Crystal record: SrPb3O4 (Pm-3m)

SrPb3O4 was built from SrO (Fm-3m) by replacing 75% of the Sr by Pb in an ordered pattern.

The geometry is from r2SCAN (our DFT code, 500 eV cutoff) under symmetry constraints. Single-point runs followed with RPA@r2SCAN (VASP). Values from PBEsol (our DFT code) and the machine-learned potential SevenNet-0 follow a separate relaxation.

Computing times, on virtual CPUs of a shared AMD EPYC server
Method | k-points | One run
r2SCAN (our DFT code) | 5×5×5 | 11 s on 1 CPU
r2SCAN (VASP) | 5×5×5 | not given
PBEsol (our DFT code) | 5×5×5 | 8.3 s on 1 CPU
MVS (VASP) | 5×5×5 | not given
SCAN (VASP) | 5×5×5 | not given
B1WC (VASP) | 3×3×3 | not given
HSE06 (VASP) | 3×3×3 | not given
RPA@r2SCAN (VASP) | n/a | not given
SevenNet-0 | n/a | under 1 s on 1 CPU
One run is the wall time to compute the 8-atom cell from scratch, at fixed geometry with those k-points, plus any analysis of its bands, orbitals and charges, which differs between methods. The RPA's time for a cell covers about twenty starts of its program, on the primitive cell and several k-meshes, which count as one run.

A machine-learned potential finds that this structure, once disturbed, distorts and gains at least 71 meV per atom. The RPA's numerical error is about 5 meV per atom in a crystal with a clear gap and 15 in one without, or at times three times that, so it doesn't resolve smaller differences.

The crystal is cubic (Pm-3m). Its primitive cell in extended XYZ format, in Å:
8
Lattice="0 0 5.1992 5.1992 0 0 0 5.1992 0" pbc="T T T"
O 2.6 2.6 2.6
O 0 0 2.6
O 2.6 0 0
O 0 2.6 0
Pb 0 0 0
Pb 2.6 2.6 0
Pb 2.6 0 2.6
Sr 0 2.6 2.6

Sr has 6 O at 2.60 Å; Pb has 6 O at 2.60 Å.

Property | r2SCAN | PBEsol | RPA@r2SCAN | SevenNet-0
Formation energy (eV/atom) | −1.530 | −1.446 | −1.543 | −1.427
Volume per atom (Å³) | 17.57 | 17.22 | n/a | 18.14
Bulk modulus (GPa) | n/a | 99 | n/a | 78
Shear modulus (GPa) | n/a | 44 | n/a | 36
Debye temperature from elasticity (K) | n/a | 279 | n/a | 254

It has no band gap in r2SCAN.

At 0 K, PBEsol finds it unstable, with imaginary vibration at the zone centre (down to 200i cm⁻¹).